Relaxed structures: WMoB4

One point defect at a time was put into WMoB4: B vacancy (site 3 of 4); Mo vacancy; W-on-Mo antisite. The perfect cell has 24 atoms. Its lattice was held, and the atoms relaxed.

A neutral B vacancy (site 3 of 4) in WMoB4 (R3m), 24-atom cell, relaxed in LDA (GPAW):
{"group": "R3m", "cell": {"a": 5.956, "c": 20.712}, "sites": [["B", "3a", 0, 0, 0.1826], ["B", "3a", 0, 0, 0.332], ["B", "3a", 0, 0, 0.8176], ["B", "9b", 0.0009, 0.5004, 0.1814], ["B", "9b", 0.002, 0.501, 0.6671], ["B", "9b", 0.0113, 0.5057, 0.3326], ["B", "9b", 0.1667, 0.3334, 0.152], ["Mo", "3a", 0, 0, 0.9249], ["Mo", "9b", 0.1693, 0.3385, 0.2584], ["W", "3a", 0, 0, 0.0761], ["W", "9b", 0.1686, 0.3372, 0.408]]}

A neutral Mo vacancy in WMoB4 (R3m), 24-atom cell, relaxed in LDA (GPAW):
{"group": "R3m", "cell": {"a": 5.956, "c": 20.712}, "sites": [["B", "3a", 0, 0, 0.1821], ["B", "3a", 0, 0, 0.3323], ["B", "3a", 0, 0, 0.6678], ["B", "3a", 0, 0, 0.8208], ["B", "9b", 0.0043, 0.5022, 0.6655], ["B", "9b", 0.1675, 0.3351, 0.5145], ["B", "9b", 0.1677, 0.3354, 0.1526], ["B", "9b", 0.1691, 0.3381, 0.6636], ["Mo", "9b", 0.1668, 0.3336, 0.2593], ["W", "3a", 0, 0, 0.0741], ["W", "9b", 0.0004, 0.5002, 0.0773]]}

A neutral W-on-Mo antisite in WMoB4 (R3m), 24-atom cell, relaxed in LDA (GPAW):
{"group": "R3m", "cell": {"a": 5.956, "c": 20.712}, "sites": [["B", "3a", 0, 0, 0.1817], ["B", "3a", 0, 0, 0.3317], ["B", "3a", 0, 0, 0.6679], ["B", "3a", 0, 0, 0.818], ["B", "9b", 0.0001, 0.5001, 0.3319], ["B", "9b", 0.0003, 0.5001, 0.668], ["B", "9b", 0.1667, 0.3335, 0.1515], ["B", "9b", 0.1668, 0.3336, 0.5152], ["Mo", "9b", 0.0005, 0.5003, 0.9242], ["W", "3a", 0, 0, 0.0763], ["W", "3a", 0, 0, 0.924], ["W", "9b", 0.0006, 0.5003, 0.076]]}
